Crystal record: TiTa2CN2 (P-3m1)

TiTa2CN2 was built from TiNb2CN2 (P-3m1; itself made from NbN by substitution) by replacing Nb by Ta.

VASP relaxed the cell in PBEsol, with PBE PAW potentials (C, N, Ti_sv, Ta_pv), a 520 eV cutoff, Gaussian smearing of 0.1 eV. A copy was also relaxed with the machine-learned potential PET-OMat-S.

Computing times, on virtual CPUs of a shared server
Method | k-points | One run
PBEsol (VASP) | 14×14×5 | 76 s on 1 CPU
r2SCAN+rVV10 (VASP) | 14×14×5 | 8.3 min on 1 CPU
PET-OMat-S | n/a | under 1 s on 1 CPU
One run is the wall time to compute the 6-atom cell from scratch, at fixed geometry with those k-points, plus any analysis of its bands, orbitals and charges, which differs between methods.

The formation energy's elemental references include diamond-cubic C. The plasma energy is the unscreened one, from the bands' slopes on the Fermi surface, which was sampled on a fine grid of its own, and not on the k-mesh. It is not the plasmon's energy, which is shifted by transitions between bands. Among metals that have been measured, Drude fits to optical data mostly come within 10% of such values for simple and noble metals. They are up to about 40% lower for transition metals and their compounds, and lower still for strongly correlated ones. The mean over directions is a root mean square. Spin-orbit coupling can matter with Ta: in tests on metals with 5d elements, it lowered the plasma energy by 5% typically and 17% at most. The product ρλ of resistivity and mean free path follows from the Fermi surface alone, which was sampled on a fine grid of its own, and not on the k-mesh. It assumes one mean free path λ for all electrons, and gives neither ρ nor λ by itself. The smaller it is, the less resistivity a thin film's or wire's surfaces add. As a guide to real films it is rough: among metals that have been measured, fits to resistivity against thickness match it for some, and are larger for most, at times tenfold. The mean over directions is a harmonic one. Spin-orbit coupling can matter with Ta: in tests on W and Pt, it raised ρλ by 10 to 25%.

The crystal is trigonal (P-3m1). Its primitive cell in extended XYZ format, in Å:
6
Lattice="3.0802 0 0 -1.5401 2.6676 0 0 0 7.5245" pbc="T T T"
C 0 0 3.762
N 1.54 0.889 6.333
N 0 1.778 1.191
Ti 0 0 0
Ta 1.54 0.889 2.504
Ta 0 1.778 5.021

At 0 K, PET-OMat-S finds no imaginary vibration in a supercell of 24 atoms.

Property | PBEsol | PET-OMat-S
Formation energy (eV/atom) | −1.255 | −1.129
Volume per atom (Å³) | 10.30 | 10.58
Drude plasma energy (mean over directions), in eV | 8.31 | n/a
Resistivity times mean free path, ρλ (mean over directions), in 10⁻¹⁶ Ω m² | 6.07 | n/a

It has no band gap in PBEsol, and the states at the Fermi level are mainly Ti d and Ta d.